Relaxed structures: In2Ga2AsSb3

One point defect at a time was put into In2Ga2AsSb3: Sb-on-Ga antisite (next to 4 Sb); As interstitial. The perfect cell has 32 atoms. Its lattice was held, and the atoms relaxed.

In2Ga2AsSb3 (Pm), relaxed in r2SCAN:
{"group": "Pm", "cell": {"a": 7.254, "b": 4.378, "c": 7.627, "beta": 90.18}, "sites": [["As", "1b", 0.3894, 0.5, 0.6803], ["Ga", "1a", 0.4937, 0, 0.8255], ["Ga", "1a", 0.9934, 0, 0.1611], ["In", "1b", 0.0226, 0.5, 0.6705], ["In", "1b", 0.4945, 0.5, 0.3447], ["Sb", "1a", 0.3595, 0, 0.1519], ["Sb", "1a", 0.8626, 0, 0.8396], ["Sb", "1b", 0.8838, 0.5, 0.3263]]}

In2Ga2AsSb3 (Pm), relaxed in PBEsol:
{"group": "Pm", "cell": {"a": 7.217, "b": 4.362, "c": 7.586, "beta": 90.2}, "sites": [["As", "1b", 0.3899, 0.5, 0.6805], ["Ga", "1a", 0.4936, 0, 0.8251], ["Ga", "1a", 0.9929, 0, 0.1614], ["In", "1b", 0.0231, 0.5, 0.6708], ["In", "1b", 0.4942, 0.5, 0.3447], ["Sb", "1a", 0.3596, 0, 0.1519], ["Sb", "1a", 0.8627, 0, 0.839], ["Sb", "1b", 0.8837, 0.5, 0.3266]]}

A neutral Sb-on-Ga antisite (next to 4 Sb) in In2Ga2AsSb3 (Pm), 32-atom cell, relaxed in r2SCAN:
32
Lattice="-7.2421 0 -7.6158 7.2659 0 -7.6384 7.254 -8.7552 -0.0113" pbc="T T T"
Sb 2.622 -4.356 -14.117
Sb -0.032 0 -14.021
In 3.535 -6.543 -12.632
Sb 6.337 -6.348 -12.642
In 3.653 -2.24 -12.602
As 2.843 -6.57 -10.063
In 7.448 -6.541 -10.089
As 10.09 -6.544 -10.081
In 0.194 -2.214 -10.078
As 2.836 -2.211 -10.07
Ga 3.58 -4.385 -8.974
Ga -3.629 0 -9.006
Ga 3.533 0 -9.012
Sb -0.963 0 -8.853
Sb -1.003 -4.393 -8.828
Sb 6.251 -4.362 -8.84
Sb 2.61 -4.4 -6.49
Sb -4.369 0 -6.454
Sb 2.635 0 -6.486
Ga 7.226 -4.414 -6.424
Ga -0.028 -4.341 -6.413
Ga -0.032 0 -6.394
Sb 6.451 -6.567 -5.157
Sb -0.803 -2.188 -5.146
In 3.641 -6.516 -4.975
Sb 6.326 -2.407 -5.015
In 3.523 -2.213 -5.005
In 7.443 -6.518 -2.545
In 0.189 -2.238 -2.533
As 2.831 -2.185 -2.436
Sb -1.089 0 -1.476
Ga 3.568 -4.371 -1.347

A neutral Sb-on-Ga antisite (next to 4 Sb) in In2Ga2AsSb3 (Pm), 32-atom cell, relaxed in PBEsol:
32
Lattice="-7.2034 0 -7.5736 7.2296 0 -7.5985 7.2165 -8.7245 -0.0125" pbc="T T T"
Sb 2.615 -4.34 -14.046
Sb -0.026 0 -13.94
In 3.514 -6.522 -12.57
Sb 6.307 -6.331 -12.575
In 3.632 -2.235 -12.532
As 2.835 -6.544 -10.012
In 7.418 -6.529 -10.033
As 10.047 -6.525 -10.023
In 0.201 -2.195 -10.021
As 2.831 -2.2 -10.011
Ga -3.619 0 -8.971
Ga 3.515 0 -8.96
Ga 3.561 -4.369 -8.936
Sb -0.997 -4.371 -8.791
Sb 6.219 -4.354 -8.803
Sb -0.967 0 -8.801
Sb 2.602 -4.385 -6.46
Sb 2.614 0 -6.452
Ga 7.189 -4.4 -6.394
Ga -0.028 -4.325 -6.381
Sb -4.34 0 -6.42
Ga -0.044 0 -6.351
Sb 6.414 -6.542 -5.121
Sb -0.802 -2.183 -5.108
Sb 6.294 -2.394 -4.988
In 3.501 -2.202 -4.984
In 3.619 -6.49 -4.946
In 7.411 -6.491 -2.524
In 0.194 -2.234 -2.511
As 2.822 -2.18 -2.426
Sb -1.075 0 -1.461
Ga 3.548 -4.355 -1.35

A neutral As interstitial in In2Ga2AsSb3 (Pm), 32-atom cell, spin-polarized, relaxed in r2SCAN:
33
Lattice="-7.2421 0 -7.6158 7.2659 0 -7.6384 7.254 -8.7552 -0.0113" pbc="T T T"
Ga 7.247 -8.702 -13.974
Sb 2.641 -4.385 -14.043
Sb 6.468 -6.52 -12.703
In 3.598 -2.148 -12.663
In 3.646 -6.544 -12.57
In 7.498 -6.509 -10.092
As 2.826 -2.148 -10.096
As 10.143 -6.697 -10.04
As 2.889 -6.354 -10.029
In 0.147 -2.148 -10.045
Ga 3.602 -4.247 -8.98
Ga 3.602 -0.049 -8.98
Sb 6.313 -8.667 -8.786
Ga 3.678 -8.414 -8.834
Sb -0.941 -4.384 -8.774
Sb 6.267 -4.352 -8.785
Sb 9.909 -8.681 -6.524
Sb 2.655 -4.37 -6.513
Sb 2.629 -8.666 -6.416
Ga 7.264 -8.699 -6.35
Ga 0.01 -4.352 -6.339
Ga 7.236 -4.349 -6.347
Sb -0.861 -2.148 -5.171
In 3.674 -2.148 -5.154
Sb 6.456 -6.531 -5.075
Sb 6.476 -2.148 -5.079
In 3.634 -6.507 -4.943
As 2.489 -3.37 -2.902
As 2.489 -0.925 -2.901
In 7.486 -6.542 -2.465
In 0.003 -2.148 -2.535
Sb 6.255 -8.699 -1.158
Ga 3.666 -4.636 -1.207

A neutral As interstitial in In2Ga2AsSb3 (Pm), 32-atom cell, spin-polarized, relaxed in PBEsol (doubtful):
33
Lattice="-7.2034 0 -7.5736 7.2296 0 -7.5985 7.2165 -8.7245 -0.0125" pbc="T T T"
Sb 2.636 -4.381 -13.966
Ga 7.218 -8.668 -13.889
Sb 6.435 -6.496 -12.627
In 3.57 -2.142 -12.598
In 3.629 -6.54 -12.5
As 10.104 -6.655 -9.983
In 7.475 -6.479 -10.039
As 2.888 -6.351 -9.97
In 0.166 -2.138 -9.969
As 2.823 -2.141 -10.046
Ga 3.588 -4.234 -8.938
Ga 3.586 -0.048 -8.937
Ga 3.65 -8.432 -8.801
Sb 6.284 -8.632 -8.743
Sb -0.933 -4.369 -8.731
Sb 6.239 -4.344 -8.73
Sb 9.86 -8.668 -6.486
Sb 2.643 -4.342 -6.475
Sb 2.622 -8.628 -6.38
Ga 7.224 -8.671 -6.31
Ga 0.007 -4.334 -6.298
Ga 7.206 -4.337 -6.304
Sb -0.866 -2.14 -5.137
In 3.689 -2.144 -5.098
Sb 6.423 -6.509 -5.042
Sb 6.47 -2.141 -5.036
In 3.616 -6.469 -4.914
As 2.42 -3.396 -2.952
As 2.422 -0.885 -2.952
In 7.461 -6.522 -2.453
In -0.009 -2.136 -2.508
Ga 3.637 -4.574 -1.216
Sb 6.224 -8.656 -1.143
